Computed properties of Ni3Ge2 (Pmma)

The starting structure is a calculated one from the Open Quantum Materials Database.

Method
The geometry is from r2SCAN (our DFT code, 500 eV cutoff) under symmetry constraints. Single-point runs followed with the hybrid HSE06 (our DFT code). Values from PBEsol (our DFT code) and the machine-learned potential MACE-MPA-0 follow a separate relaxation.

Computing times, on virtual CPUs of a shared AMD EPYC server
Method | k-points | One run
r2SCAN (our DFT code) | 8×5×6 | 68 s on 1 CPU
r2SCAN (VASP) | 8×5×6 | not given
PBEsol (our DFT code) | 8×5×6 | 40 s on 1 CPU
r2SCAN (our DFT code, second run) | 8×5×6 | 93 s on 2 CPUs
HSE06 (our DFT code) | 8×5×6 | 67 s on 6 CPUs
HSEsol (our DFT code) | 8×5×6 | 59 s on 6 CPUs
MACE-MPA-0 | n/a | under 1 s on 1 CPU
One run is the wall time to compute the 10-atom cell from scratch, at fixed geometry with those k-points, plus any analysis of its bands, orbitals and charges, which differs between methods.

The properties listed below are for a state with no moment on Ni. HSE06 tends to make a metal's bands too wide and its moments too large, so a GGA is often nearer to measurement. The density of states is a broadened average over interpolated bands, and can be 20% or more from the value at the Fermi level itself.

Structure
Orthorhombic, Pmma (No. 51), with a = 4.943 Å, b = 3.789 Å, c = 6.681 Å
Ni 2a (0, 0, 0), 2d (0, 1/2, 1/2), 2e (1/4, 0, 0.329)
Ge 2e (1/4, 0, 0.680), 2f (1/4, 1/2, 0.128)

Properties
Formation energy (eV/atom): r2SCAN gives −0.260, PBEsol gives −0.360, MACE-MPA-0 gives −0.290
Volume per atom (Å³): r2SCAN gives 12.51, PBEsol gives 12.40, MACE-MPA-0 gives 12.97
Bulk modulus (GPa): PBEsol gives 180, MACE-MPA-0 gives 149
Density of states at E_F (states/eV per atom): r2SCAN gives 0.50, HSE06 gives 0.37, PBEsol gives 0.51
Shear modulus (GPa): PBEsol gives 84, MACE-MPA-0 gives 68
Debye temperature from elasticity (K): PBEsol gives 448, MACE-MPA-0 gives 408
Highest phonon at Γ (cm⁻¹): PBEsol gives 334, MACE-MPA-0 gives 291

It has no band gap in r2SCAN, and the states at the Fermi level are mainly Ni d. It has none in HSE06 or HSEsol either.

Stability
At 0 K, PBEsol finds no imaginary vibration at the zone centre.